Relaxed structures: HfW4Si3C8

In HfW4Si3C8, every Hf atom was replaced by Ti or Nb. Each began in the structure of HfW4Si3C8, and the atoms and the lattice relaxed within its symmetry.

HfW4Si3C8 (P3m1), relaxed in MS-B86bl (VASP):
{"group": "P3m1", "cell": {"a": 3.159, "c": 22.739}, "sites": [["C", "1a", 0, 0, 0.3835], ["C", "1a", 0, 0, 0.8697], ["C", "1b", "1/3", "2/3", 0.0129], ["C", "1b", "1/3", "2/3", 0.2483], ["C", "1b", "1/3", "2/3", 0.4937], ["C", "1b", "1/3", "2/3", 0.7393], ["C", "1c", "2/3", "1/3", 0.1387], ["C", "1c", "2/3", "1/3", 0.6295], ["Hf", "1a", 0, 0, 0.9669], ["Si", "1a", 0, 0, 0.4702], ["Si", "1c", "2/3", "1/3", 0.2248], ["Si", "1c", "2/3", "1/3", 0.7145], ["W", "1b", "1/3", "2/3", 0.0981], ["W", "1b", "1/3", "2/3", 0.3421], ["W", "1b", "1/3", "2/3", 0.5872], ["W", "1b", "1/3", "2/3", 0.8328]]}

TiW4Si3C8 (P3m1), relaxed in PBEsol (VASP):
{"group": "P3m1", "cell": {"a": 3.122, "c": 22.427}, "sites": [["C", "1a", 0, 0, 0.3827], ["C", "1a", 0, 0, 0.8759], ["C", "1b", "1/3", "2/3", 0.0053], ["C", "1b", "1/3", "2/3", 0.2463], ["C", "1b", "1/3", "2/3", 0.4948], ["C", "1b", "1/3", "2/3", 0.7438], ["C", "1c", "2/3", "1/3", 0.1346], ["C", "1c", "2/3", "1/3", 0.632], ["Si", "1a", 0, 0, 0.4701], ["Si", "1c", "2/3", "1/3", 0.2214], ["Si", "1c", "2/3", "1/3", 0.7179], ["Ti", "1a", 0, 0, 0.968], ["W", "1b", "1/3", "2/3", 0.0924], ["W", "1b", "1/3", "2/3", 0.3404], ["W", "1b", "1/3", "2/3", 0.5887], ["W", "1b", "1/3", "2/3", 0.8377]]}

TiW4Si3C8 (P3m1), relaxed in MS-B86bl (VASP):
{"group": "P3m1", "cell": {"a": 3.137, "c": 22.544}, "sites": [["C", "1a", 0, 0, 0.3828], ["C", "1a", 0, 0, 0.8756], ["C", "1b", "1/3", "2/3", 0.0059], ["C", "1b", "1/3", "2/3", 0.2459], ["C", "1b", "1/3", "2/3", 0.4942], ["C", "1b", "1/3", "2/3", 0.743], ["C", "1c", "2/3", "1/3", 0.135], ["C", "1c", "2/3", "1/3", 0.6319], ["Si", "1a", 0, 0, 0.4703], ["Si", "1c", "2/3", "1/3", 0.2218], ["Si", "1c", "2/3", "1/3", 0.7177], ["Ti", "1a", 0, 0, 0.9686], ["W", "1b", "1/3", "2/3", 0.0928], ["W", "1b", "1/3", "2/3", 0.3405], ["W", "1b", "1/3", "2/3", 0.5886], ["W", "1b", "1/3", "2/3", 0.8373]]}

NbW4Si3C8 (P3m1), unstable to distortion according to a learned potential, relaxed in PBEsol (VASP):
{"group": "P3m1", "cell": {"a": 3.117, "c": 22.681}, "sites": [["C", "1a", 0, 0, 0.3837], ["C", "1a", 0, 0, 0.8734], ["C", "1b", "1/3", "2/3", 0.0096], ["C", "1b", "1/3", "2/3", 0.2487], ["C", "1b", "1/3", "2/3", 0.4946], ["C", "1b", "1/3", "2/3", 0.7409], ["C", "1c", "2/3", "1/3", 0.1382], ["C", "1c", "2/3", "1/3", 0.6302], ["Nb", "1a", 0, 0, 0.9648], ["Si", "1a", 0, 0, 0.47], ["Si", "1c", "2/3", "1/3", 0.2241], ["Si", "1c", "2/3", "1/3", 0.7154], ["W", "1b", "1/3", "2/3", 0.0962], ["W", "1b", "1/3", "2/3", 0.3416], ["W", "1b", "1/3", "2/3", 0.5874], ["W", "1b", "1/3", "2/3", 0.8334]]}

NbW4Si3C8 (P3m1), unstable to distortion according to a learned potential, relaxed in MS-B86bl (VASP):
{"group": "P3m1", "cell": {"a": 3.129, "c": 22.784}, "sites": [["C", "1a", 0, 0, 0.3839], ["C", "1a", 0, 0, 0.8735], ["C", "1b", "1/3", "2/3", 0.0097], ["C", "1b", "1/3", "2/3", 0.2482], ["C", "1b", "1/3", "2/3", 0.4941], ["C", "1b", "1/3", "2/3", 0.7403], ["C", "1c", "2/3", "1/3", 0.1384], ["C", "1c", "2/3", "1/3", 0.6303], ["Nb", "1a", 0, 0, 0.9649], ["Si", "1a", 0, 0, 0.4702], ["Si", "1c", "2/3", "1/3", 0.2243], ["Si", "1c", "2/3", "1/3", 0.7156], ["W", "1b", "1/3", "2/3", 0.0963], ["W", "1b", "1/3", "2/3", 0.3417], ["W", "1b", "1/3", "2/3", 0.5874], ["W", "1b", "1/3", "2/3", 0.8333]]}
